Relaxed structures: NbRuSi

Biaxial strain was applied to NbRuSi in the (10-10) plane. Positive strain is tensile. Indices refer to the conventional cell of the ordered crystal (P-6m2). The atoms and the rest of the lattice relaxed, so that the only stress is the imposed one.

NbRuSi (P-6m2), relaxed in BLYP (VASP):
{"group": "P-6m2", "cell": {"a": 4.269, "c": 2.992}, "sites": [["Nb", "1a", 0, 0, 0], ["Ru", "1d", "1/3", "2/3", 0.5], ["Si", "1f", "2/3", "1/3", 0.5]]}

NbRuSi (P-6m2), relaxed in MS1 (VASP):
{"group": "P-6m2", "cell": {"a": 4.187, "c": 2.901}, "sites": [["Nb", "1a", 0, 0, 0], ["Ru", "1d", "1/3", "2/3", 0.5], ["Si", "1f", "2/3", "1/3", 0.5]]}

NbRuSi (P-6m2), relaxed in r2SCAN+rVV10 (our DFT code):
{"group": "P-6m2", "cell": {"a": 4.184, "c": 2.904}, "sites": [["Nb", "1a", 0, 0, 0], ["Ru", "1d", "1/3", "2/3", 0.5], ["Si", "1f", "2/3", "1/3", 0.5]]}

NbRuSi (P-6m2), +1% biaxial strain in the (10-10) plane, relaxed in r2SCAN (our DFT code):
{"group": "Amm2", "cell": {"a": 2.942, "b": 4.233, "c": 7.202}, "sites": [["Nb", "2a", 0, 0, 0.0004], ["Ru", "2b", 0.5, 0, 0.667], ["Si", "2b", 0.5, 0, 0.3326]]}

NbRuSi (P-6m2), +1% biaxial strain in the (10-10) plane, relaxed in PBEsol (our DFT code):
{"group": "Amm2", "cell": {"a": 2.921, "b": 4.217, "c": 7.174}, "sites": [["Nb", "2a", 0, 0, 0.0004], ["Ru", "2b", 0.5, 0, 0.6671], ["Si", "2b", 0.5, 0, 0.3326]]}

NbRuSi (P-6m2), +1% biaxial strain in the (10-10) plane, relaxed in BLYP (VASP):
{"group": "Amm2", "cell": {"a": 3.022, "b": 4.312, "c": 7.332}, "sites": [["Nb", "2a", 0, 0, 0.0005], ["Ru", "2b", 0.5, 0, 0.6671], ["Si", "2b", 0.5, 0, 0.3324]]}

NbRuSi (P-6m2), +1% biaxial strain in the (10-10) plane, relaxed in MS1 (VASP):
{"group": "Amm2", "cell": {"a": 2.93, "b": 4.229, "c": 7.197}, "sites": [["Nb", "2a", 0, 0, 0.9996], ["Ru", "2b", 0.5, 0, 0.333], ["Si", "2b", 0.5, 0, 0.6674]]}

NbRuSi (P-6m2), +1% biaxial strain in the (10-10) plane, relaxed in r2SCAN+rVV10 (our DFT code):
{"group": "Amm2", "cell": {"a": 2.932, "b": 4.227, "c": 7.191}, "sites": [["Nb", "2a", 0, 0, 0.9996], ["Ru", "2b", 0.5, 0, 0.333], ["Si", "2b", 0.5, 0, 0.6674]]}

NbRuSi (P-6m2), +1% biaxial strain in the (10-10) plane, relaxed in HSE06 (our DFT code):
{"group": "Amm2", "cell": {"a": 2.919, "b": 4.22, "c": 7.175}, "sites": [["Nb", "2a", 0, 0, 0.0005], ["Ru", "2b", 0.5, 0, 0.6671], ["Si", "2b", 0.5, 0, 0.3325]]}

NbRuSi (P-6m2), +1% biaxial strain in the (10-10) plane, relaxed in rev-vdW-DF2 (CP2K):
{"group": "Amm2", "cell": {"a": 2.953, "b": 4.257, "c": 7.241}, "sites": [["Nb", "2a", 0, 0, 0.9996], ["Ru", "2b", 0.5, 0, 0.3329], ["Si", "2b", 0.5, 0, 0.6675]]}

NbRuSi (P-6m2), +2% biaxial strain in the (10-10) plane, relaxed in r2SCAN (our DFT code):
{"group": "Amm2", "cell": {"a": 2.971, "b": 4.275, "c": 7.147}, "sites": [["Nb", "2a", 0, 0, 0.9993], ["Ru", "2b", 0.5, 0, 0.3325], ["Si", "2b", 0.5, 0, 0.6682]]}

NbRuSi (P-6m2), +2% biaxial strain in the (10-10) plane, relaxed in PBEsol (our DFT code):
{"group": "Amm2", "cell": {"a": 2.95, "b": 4.259, "c": 7.12}, "sites": [["Nb", "2a", 0, 0, 0.0007], ["Ru", "2b", 0.5, 0, 0.6675], ["Si", "2b", 0.5, 0, 0.3318]]}

NbRuSi (P-6m2), +2% biaxial strain in the (10-10) plane, relaxed in BLYP (VASP):
{"group": "Amm2", "cell": {"a": 3.052, "b": 4.355, "c": 7.271}, "sites": [["Nb", "2a", 0, 0, 0.0011], ["Ru", "2b", 0.5, 0, 0.6675], ["Si", "2b", 0.5, 0, 0.3314]]}

NbRuSi (P-6m2), +2% biaxial strain in the (10-10) plane, relaxed in MS1 (VASP):
{"group": "Amm2", "cell": {"a": 2.959, "b": 4.271, "c": 7.142}, "sites": [["Nb", "2a", 0, 0, 0.0008], ["Ru", "2b", 0.5, 0, 0.6675], ["Si", "2b", 0.5, 0, 0.3318]]}

NbRuSi (P-6m2), +2% biaxial strain in the (10-10) plane, relaxed in r2SCAN+rVV10 (our DFT code):
{"group": "Amm2", "cell": {"a": 2.961, "b": 4.268, "c": 7.135}, "sites": [["Nb", "2a", 0, 0, 0.0008], ["Ru", "2b", 0.5, 0, 0.6674], ["Si", "2b", 0.5, 0, 0.3318]]}

NbRuSi (P-6m2), +2% biaxial strain in the (10-10) plane, relaxed in HSE06 (our DFT code):
{"group": "Amm2", "cell": {"a": 2.948, "b": 4.261, "c": 7.118}, "sites": [["Nb", "2a", 0, 0, 0.0008], ["Ru", "2b", 0.5, 0, 0.6675], ["Si", "2b", 0.5, 0, 0.3317]]}

NbRuSi (P-6m2), +2% biaxial strain in the (10-10) plane, relaxed in rev-vdW-DF2 (CP2K):
{"group": "Amm2", "cell": {"a": 2.982, "b": 4.3, "c": 7.182}, "sites": [["Nb", "2a", 0, 0, 0.0008], ["Ru", "2b", 0.5, 0, 0.6675], ["Si", "2b", 0.5, 0, 0.3317]]}

NbRuSi (P-6m2), +3% biaxial strain in the (10-10) plane, relaxed in r2SCAN (our DFT code):
{"group": "Amm2", "cell": {"a": 3.0, "b": 4.317, "c": 7.092}, "sites": [["Nb", "2a", 0, 0, 0.9989], ["Ru", "2b", 0.5, 0, 0.3321], ["Si", "2b", 0.5, 0, 0.669]]}

NbRuSi (P-6m2), +3% biaxial strain in the (10-10) plane, relaxed in PBEsol (our DFT code):
{"group": "Amm2", "cell": {"a": 2.979, "b": 4.3, "c": 7.066}, "sites": [["Nb", "2a", 0, 0, 0.0011], ["Ru", "2b", 0.5, 0, 0.668], ["Si", "2b", 0.5, 0, 0.3309]]}

NbRuSi (P-6m2), +3% biaxial strain in the (10-10) plane, relaxed in BLYP (VASP):
{"group": "Amm2", "cell": {"a": 3.082, "b": 4.397, "c": 7.211}, "sites": [["Nb", "2a", 0, 0, 0.0016], ["Ru", "2b", 0.5, 0, 0.668], ["Si", "2b", 0.5, 0, 0.3303]]}

NbRuSi (P-6m2), +3% biaxial strain in the (10-10) plane, relaxed in MS1 (VASP):
{"group": "Amm2", "cell": {"a": 2.988, "b": 4.313, "c": 7.089}, "sites": [["Nb", "2a", 0, 0, 0.0012], ["Ru", "2b", 0.5, 0, 0.6679], ["Si", "2b", 0.5, 0, 0.3309]]}

NbRuSi (P-6m2), +3% biaxial strain in the (10-10) plane, relaxed in r2SCAN+rVV10 (our DFT code):
{"group": "Amm2", "cell": {"a": 2.99, "b": 4.31, "c": 7.081}, "sites": [["Nb", "2a", 0, 0, 0.0012], ["Ru", "2b", 0.5, 0, 0.6679], ["Si", "2b", 0.5, 0, 0.3309]]}

NbRuSi (P-6m2), +3% biaxial strain in the (10-10) plane, relaxed in HSE06 (our DFT code):
{"group": "Amm2", "cell": {"a": 2.977, "b": 4.303, "c": 7.065}, "sites": [["Nb", "2a", 0, 0, 0.0011], ["Ru", "2b", 0.5, 0, 0.668], ["Si", "2b", 0.5, 0, 0.3309]]}

NbRuSi (P-6m2), +3% biaxial strain in the (10-10) plane, relaxed in rev-vdW-DF2 (CP2K):
{"group": "Amm2", "cell": {"a": 3.012, "b": 4.342, "c": 7.125}, "sites": [["Nb", "2a", 0, 0, 0.0012], ["Ru", "2b", 0.5, 0, 0.668], ["Si", "2b", 0.5, 0, 0.3307]]}

NbRuSi (P-6m2), +3% biaxial strain in the (10-10) plane, other dimensions held, relaxed in r2SCAN (our DFT code):
{"group": "Amm2", "cell": {"a": 3.0, "b": 4.317, "c": 7.259}, "sites": [["Nb", "2a", 0, 0, 0.9994], ["Ru", "2b", 0.5, 0, 0.3327], ["Si", "2b", 0.5, 0, 0.6679]]}

NbRuSi (P-6m2), +3% biaxial strain in the (10-10) plane, other dimensions held, relaxed in PBEsol (our DFT code):
{"group": "Amm2", "cell": {"a": 2.979, "b": 4.3, "c": 7.231}, "sites": [["Nb", "2a", 0, 0, 0.0005], ["Ru", "2b", 0.5, 0, 0.6674], ["Si", "2b", 0.5, 0, 0.3321]]}

NbRuSi (P-6m2), +3% biaxial strain in the (10-10) plane, other dimensions held, relaxed in BLYP (VASP):
{"group": "Amm2", "cell": {"a": 3.082, "b": 4.397, "c": 7.394}, "sites": [["Nb", "2a", 0, 0, 0.0008], ["Ru", "2b", 0.5, 0, 0.6674], ["Si", "2b", 0.5, 0, 0.3318]]}

NbRuSi (P-6m2), +3% biaxial strain in the (10-10) plane, other dimensions held, relaxed in MS1 (VASP):
{"group": "Amm2", "cell": {"a": 2.988, "b": 4.313, "c": 7.252}, "sites": [["Nb", "2a", 0, 0, 0.0006], ["Ru", "2b", 0.5, 0, 0.6674], ["Si", "2b", 0.5, 0, 0.332]]}

NbRuSi (P-6m2), +3% biaxial strain in the (10-10) plane, other dimensions held, relaxed in r2SCAN+rVV10 (our DFT code):
{"group": "Amm2", "cell": {"a": 2.99, "b": 4.31, "c": 7.248}, "sites": [["Nb", "2a", 0, 0, 0.0006], ["Ru", "2b", 0.5, 0, 0.6673], ["Si", "2b", 0.5, 0, 0.3321]]}

NbRuSi (P-6m2), +3% biaxial strain in the (10-10) plane, other dimensions held, relaxed in HSE06 (our DFT code):
{"group": "Amm2", "cell": {"a": 2.977, "b": 4.303, "c": 7.236}, "sites": [["Nb", "2a", 0, 0, 0.0007], ["Ru", "2b", 0.5, 0, 0.6673], ["Si", "2b", 0.5, 0, 0.332]]}

NbRuSi (P-6m2), +3% biaxial strain in the (10-10) plane, other dimensions held, relaxed in rev-vdW-DF2 (CP2K):
{"group": "Amm2", "cell": {"a": 3.012, "b": 4.342, "c": 7.301}, "sites": [["Nb", "2a", 0, 0, 0.0006], ["Ru", "2b", 0.5, 0, 0.6674], ["Si", "2b", 0.5, 0, 0.332]]}
